Relaxed structures: SrAl2HfO6

In SrAl2HfO6, every Sr atom was replaced by Ca, Ba or Pb. Each began in the structure of SrAl2HfO6, and the atoms and the lattice relaxed within its symmetry.

SrAl2HfO6 (P4/mmm), unstable to distortion according to a learned potential, relaxed in revPBE (GPAW):
{"group": "P4/mmm", "cell": {"a": 3.741, "c": 7.505}, "sites": [["Al", "2g", 0, 0, 0.245], ["Hf", "1c", 0.5, 0.5, 0], ["O", "1a", 0, 0, 0], ["O", "1b", 0, 0, 0.5], ["O", "4i", 0, 0.5, 0.2158], ["Sr", "1d", 0.5, 0.5, 0.5]]}

SrAl2HfO6 (P4/mmm), unstable to distortion according to a learned potential, relaxed in LDA (SIESTA):
{"group": "P4/mmm", "cell": {"a": 3.636, "c": 7.283}, "sites": [["Al", "2g", 0, 0, 0.2469], ["Hf", "1c", 0.5, 0.5, 0], ["O", "1a", 0, 0, 0], ["O", "1b", 0, 0, 0.5], ["O", "4i", 0, 0.5, 0.2168], ["Sr", "1d", 0.5, 0.5, 0.5]]}

CaAl2HfO6 (P4/mmm), unstable to distortion according to a learned potential, relaxed in revPBE (GPAW):
{"group": "P4/mmm", "cell": {"a": 3.701, "c": 7.46}, "sites": [["Al", "2g", 0, 0, 0.2479], ["Ca", "1d", 0.5, 0.5, 0.5], ["Hf", "1c", 0.5, 0.5, 0], ["O", "1a", 0, 0, 0], ["O", "1b", 0, 0, 0.5], ["O", "4i", 0, 0.5, 0.2193]]}

CaAl2HfO6 (P4/mmm), unstable to distortion according to a learned potential, relaxed in LDA (SIESTA):
{"group": "P4/mmm", "cell": {"a": 3.595, "c": 7.244}, "sites": [["Al", "2g", 0, 0, 0.2495], ["Ca", "1d", 0.5, 0.5, 0.5], ["Hf", "1c", 0.5, 0.5, 0], ["O", "1a", 0, 0, 0], ["O", "1b", 0, 0, 0.5], ["O", "4i", 0, 0.5, 0.2202]]}

BaAl2HfO6 (P4/mmm), unstable to distortion according to a learned potential, relaxed in revPBE (GPAW):
{"group": "P4/mmm", "cell": {"a": 3.802, "c": 7.59}, "sites": [["Al", "2g", 0, 0, 0.2403], ["Ba", "1d", 0.5, 0.5, 0.5], ["Hf", "1c", 0.5, 0.5, 0], ["O", "1a", 0, 0, 0], ["O", "1b", 0, 0, 0.5], ["O", "4i", 0, 0.5, 0.21]]}

BaAl2HfO6 (P4/mmm), unstable to distortion according to a learned potential, relaxed in LDA (SIESTA):
{"group": "P4/mmm", "cell": {"a": 3.698, "c": 7.362}, "sites": [["Al", "2g", 0, 0, 0.2425], ["Ba", "1d", 0.5, 0.5, 0.5], ["Hf", "1c", 0.5, 0.5, 0], ["O", "1a", 0, 0, 0], ["O", "1b", 0, 0, 0.5], ["O", "4i", 0, 0.5, 0.2109]]}

PbAl2HfO6 (P4/mmm), unstable to distortion according to a learned potential, relaxed in PBE (Quantum ESPRESSO):
{"group": "P4/mmm", "cell": {"a": 3.725, "c": 7.527}, "sites": [["Al", "2g", 0, 0, 0.2432], ["Hf", "1c", 0.5, 0.5, 0], ["O", "1a", 0, 0, 0], ["O", "1b", 0, 0, 0.5], ["O", "4i", 0, 0.5, 0.2125], ["Pb", "1d", 0.5, 0.5, 0.5]]}

PbAl2HfO6 (P4/mmm), unstable to distortion according to a learned potential, relaxed in revPBE (GPAW):
{"group": "P4/mmm", "cell": {"a": 3.749, "c": 7.584}, "sites": [["Al", "2g", 0, 0, 0.2427], ["Hf", "1c", 0.5, 0.5, 0], ["O", "1a", 0, 0, 0], ["O", "1b", 0, 0, 0.5], ["O", "4i", 0, 0.5, 0.212], ["Pb", "1d", 0.5, 0.5, 0.5]]}

PbAl2HfO6 (P4/mmm), unstable to distortion according to a learned potential, relaxed in LDA (SIESTA):
{"group": "P4/mmm", "cell": {"a": 3.65, "c": 7.37}, "sites": [["Al", "2g", 0, 0, 0.2443], ["Hf", "1c", 0.5, 0.5, 0], ["O", "1a", 0, 0, 0], ["O", "1b", 0, 0, 0.5], ["O", "4i", 0, 0.5, 0.2126], ["Pb", "1d", 0.5, 0.5, 0.5]]}

BaAl2HfO6 (P4/mmm), held on the lattice of SrAl2HfO6, relaxed in r2SCAN (VASP):
{"group": "P4/mmm", "cell": {"a": 3.675, "c": 7.354}, "sites": [["Al", "2g", 0, 0, 0.2425], ["Ba", "1d", 0.5, 0.5, 0.5], ["Hf", "1c", 0.5, 0.5, 0], ["O", "1a", 0, 0, 0], ["O", "1b", 0, 0, 0.5], ["O", "4i", 0, 0.5, 0.2118]]}

BaAl2HfO6 (P4/mmm), held on the lattice of SrAl2HfO6, relaxed in PBE (Quantum ESPRESSO):
{"group": "P4/mmm", "cell": {"a": 3.714, "c": 7.445}, "sites": [["Al", "2g", 0, 0, 0.2426], ["Ba", "1d", 0.5, 0.5, 0.5], ["Hf", "1c", 0.5, 0.5, 0], ["O", "1a", 0, 0, 0], ["O", "1b", 0, 0, 0.5], ["O", "4i", 0, 0.5, 0.2117]]}

BaAl2HfO6 (P4/mmm), held on the lattice of SrAl2HfO6, relaxed in revPBE (GPAW):
{"group": "P4/mmm", "cell": {"a": 3.741, "c": 7.506}, "sites": [["Al", "2g", 0, 0, 0.2421], ["Ba", "1d", 0.5, 0.5, 0.5], ["Hf", "1c", 0.5, 0.5, 0], ["O", "1a", 0, 0, 0], ["O", "1b", 0, 0, 0.5], ["O", "4i", 0, 0.5, 0.2114]]}

BaAl2HfO6 (P4/mmm), held on the lattice of SrAl2HfO6, relaxed in LDA (SIESTA):
{"group": "P4/mmm", "cell": {"a": 3.636, "c": 7.283}, "sites": [["Al", "2g", 0, 0, 0.244], ["Ba", "1d", 0.5, 0.5, 0.5], ["Hf", "1c", 0.5, 0.5, 0], ["O", "1a", 0, 0, 0], ["O", "1b", 0, 0, 0.5], ["O", "4i", 0, 0.5, 0.2121]]}
